Relaxed structures: YNbNi2Sn2

In YNbNi2Sn2, one Y atom in 4 was replaced by Ca or Ba. All runs used one cell of 24 atoms, in which the atoms and the lattice relaxed.

YNbNi2Sn2 (R3m), relaxed in PBEsol (Quantum ESPRESSO):
{"group": "R3m", "cell": {"a": 4.289, "c": 21.446}, "sites": [["Nb", "3a", 0, 0, 0.5019], ["Ni", "3a", 0, 0, 0.1302], ["Ni", "3a", 0, 0, 0.6164], ["Sn", "3a", 0, 0, 0.2467], ["Sn", "3a", 0, 0, 0.7547], ["Y", "3a", 0, 0, 0.0001]]}

YNbNi2Sn2 (R3m), relaxed in optB88-vdW (CP2K):
{"group": "R3m", "cell": {"a": 4.366, "c": 21.855}, "sites": [["Nb", "3a", 0, 0, 0.5021], ["Ni", "3a", 0, 0, 0.1307], ["Ni", "3a", 0, 0, 0.6155], ["Sn", "3a", 0, 0, 0.2469], ["Sn", "3a", 0, 0, 0.7547], ["Y", "3a", 0, 0, 0]]}

Ca substituting for Y in YNbNi2Sn2 (R3m), 1 in 4, relaxed in r2SCAN (VASP):
{"group": "R3m", "cell": {"a": 8.618, "c": 21.931}, "sites": [["Ca", "3a", 0, 0, 0.998], ["Nb", "3a", 0, 0, 0.4978], ["Nb", "9b", 0.001, 0.5005, 0.4983], ["Ni", "3a", 0, 0, 0.3857], ["Ni", "3a", 0, 0, 0.8674], ["Ni", "9b", 0.0034, 0.5017, 0.3866], ["Ni", "9b", 0.1668, 0.3337, 0.2023], ["Sn", "3a", 0, 0, 0.2439], ["Sn", "3a", 0, 0, 0.7534], ["Sn", "9b", 0.0002, 0.5001, 0.2442], ["Sn", "9b", 0.0015, 0.5007, 0.754], ["Y", "9b", 0.0001, 0.5001, 0.9992]]}

Ca substituting for Y in YNbNi2Sn2 (R3m), 1 in 4, relaxed in PBEsol (Quantum ESPRESSO):
{"group": "R3m", "cell": {"a": 8.554, "c": 21.681}, "sites": [["Ca", "3a", 0, 0, 0.9982], ["Nb", "3a", 0, 0, 0.4983], ["Nb", "9b", 0.0009, 0.5005, 0.4985], ["Ni", "3a", 0, 0, 0.3846], ["Ni", "3a", 0, 0, 0.8679], ["Ni", "9b", 0.0032, 0.5016, 0.3852], ["Ni", "9b", 0.1669, 0.3338, 0.2028], ["Sn", "3a", 0, 0, 0.2445], ["Sn", "3a", 0, 0, 0.7532], ["Sn", "9b", 0.0017, 0.5008, 0.7537], ["Sn", "9b", 0.1668, 0.3335, 0.5784], ["Y", "9b", 0.0002, 0.5001, 0.9991]]}

Ca substituting for Y in YNbNi2Sn2 (R3m), 1 in 4, relaxed in optB88-vdW (CP2K):
{"group": "R3m", "cell": {"a": 8.708, "c": 22.074}, "sites": [["Ca", "3a", 0, 0, 0.9982], ["Nb", "3a", 0, 0, 0.4982], ["Nb", "9b", 0.001, 0.5005, 0.4984], ["Ni", "3a", 0, 0, 0.3852], ["Ni", "3a", 0, 0, 0.8676], ["Ni", "9b", 0.0028, 0.5014, 0.3855], ["Ni", "9b", 0.1671, 0.3343, 0.2024], ["Sn", "3a", 0, 0, 0.2447], ["Sn", "3a", 0, 0, 0.7529], ["Sn", "9b", 0.0018, 0.5009, 0.7535], ["Sn", "9b", 0.1667, 0.3334, 0.5787], ["Y", "9b", 0.0003, 0.5001, 0.9993]]}

Ba substituting for Y in YNbNi2Sn2 (R3m), 1 in 4, relaxed in r2SCAN (VASP):
{"group": "R3m", "cell": {"a": 8.658, "c": 22.502}, "sites": [["Ba", "3a", 0, 0, 0.0031], ["Nb", "3a", 0, 0, 0.5042], ["Nb", "9b", 0.1667, 0.3334, 0.8349], ["Ni", "3a", 0, 0, 0.1351], ["Ni", "3a", 0, 0, 0.616], ["Ni", "9b", 0.1679, 0.3358, 0.4648], ["Ni", "9b", 0.1701, 0.3401, 0.9419], ["Sn", "3a", 0, 0, 0.2457], ["Sn", "3a", 0, 0, 0.7558], ["Sn", "9b", 0.0068, 0.5034, 0.2437], ["Sn", "9b", 0.1717, 0.3435, 0.0939], ["Y", "9b", 0.0031, 0.5016, 0.0009]]}

Ba substituting for Y in YNbNi2Sn2 (R3m), 1 in 4, relaxed in PBEsol (Quantum ESPRESSO):
{"group": "R3m", "cell": {"a": 8.592, "c": 22.202}, "sites": [["Ba", "3a", 0, 0, 0.0026], ["Nb", "3a", 0, 0, 0.5037], ["Nb", "9b", 0.0004, 0.5002, 0.5013], ["Ni", "3a", 0, 0, 0.1343], ["Ni", "3a", 0, 0, 0.6176], ["Ni", "9b", 0.1679, 0.3358, 0.4642], ["Ni", "9b", 0.1701, 0.3402, 0.9436], ["Sn", "3a", 0, 0, 0.2457], ["Sn", "3a", 0, 0, 0.7548], ["Sn", "9b", 0.0072, 0.5036, 0.244], ["Sn", "9b", 0.1712, 0.3424, 0.093], ["Y", "9b", 0.0033, 0.5016, 0.001]]}

Ba substituting for Y in YNbNi2Sn2 (R3m), 1 in 4, relaxed in optB88-vdW (CP2K):
{"group": "R3m", "cell": {"a": 8.754, "c": 22.676}, "sites": [["Ba", "3a", 0, 0, 0.9967], ["Nb", "3a", 0, 0, 0.4958], ["Nb", "9b", 0.0001, 0.5001, 0.4987], ["Ni", "3a", 0, 0, 0.3828], ["Ni", "3a", 0, 0, 0.8646], ["Ni", "9b", 0.0046, 0.5023, 0.8686], ["Ni", "9b", 0.0085, 0.5042, 0.3907], ["Sn", "3a", 0, 0, 0.2457], ["Sn", "3a", 0, 0, 0.7539], ["Sn", "9b", 0.0113, 0.5057, 0.2404], ["Sn", "9b", 0.1703, 0.3405, 0.0892], ["Y", "9b", 0.1683, 0.3366, 0.3326]]}
